Computed properties of TiPbC2 (P3m1)

This crystal was modelled from GeSiC2 (P3m1; itself made from Si by substitution) by replacing Si by Pb, then replacing Ge by Ti.

The geometry is from r2SCAN+rVV10 (VASP, 520 eV cutoff) under symmetry constraints. Values from rev-vdW-DF2 (VASP) follow a separate relaxation.

Computing times, on virtual CPUs of a shared Intel Xeon server
Method | k-points | One run
r2SCAN+rVV10 (VASP) | 10×10×1 | 4.4 min on 12 CPUs
rev-vdW-DF2 (VASP) | 10×10×1 | 4.1 min on 8 CPUs
r2SCAN (VASP) | 10×10×1 | 29 min on 2 CPUs
One run is the wall time to compute the 16-atom cell from scratch, at fixed geometry with those k-points, plus any analysis of its bands, orbitals and charges, which differs between methods.

An atom moved by 0.8 Å as the cell relaxed, so its bonds may not be those that it was built with. A machine-learned potential finds that this structure, once disturbed, distorts and gains at least 125 meV per atom. The formation energy's elemental references include diamond-cubic C. The density of states is a broadened average over interpolated bands, and can be 20% or more from the value at the Fermi level itself.

The crystal is trigonal, P3m1 (No. 156), with a = 3.556 Å, c = 24.786 Å. Its sites are C 1b (1/3, 2/3, 0.9965), 1c (2/3, 1/3, 0.1222), 1b (1/3, 2/3, 0.2223), 1c (2/3, 1/3, 0.3513), 1b (1/3, 2/3, 0.6770), 1c (2/3, 1/3, 0.7599), 1c (2/3, 1/3, 0.9117), 1c (2/3, 1/3, 0.9687); Pb 1b (1/3, 2/3, 0.0886), 1b (1/3, 2/3, 0.3171), 1c (2/3, 1/3, 0.4440), 1b (1/3, 2/3, 0.5763); Ti 1c (2/3, 1/3, 0.2047), 1c (2/3, 1/3, 0.6780), 1b (1/3, 2/3, 0.7606), 1b (1/3, 2/3, 0.9212).

Property | Method and value
Formation energy (eV/atom) | r2SCAN+rVV10 gives 0.562, rev-vdW-DF2 gives 0.634
Volume per atom (Å³) | r2SCAN+rVV10 gives 16.97, rev-vdW-DF2 gives 17.09
Density of states within 0.4 eV of E_F (states/eV per atom) | r2SCAN+rVV10 gives 0.25, rev-vdW-DF2 gives 0.27

It has no band gap in r2SCAN+rVV10.

In r2SCAN+rVV10 it is unstable against its elements.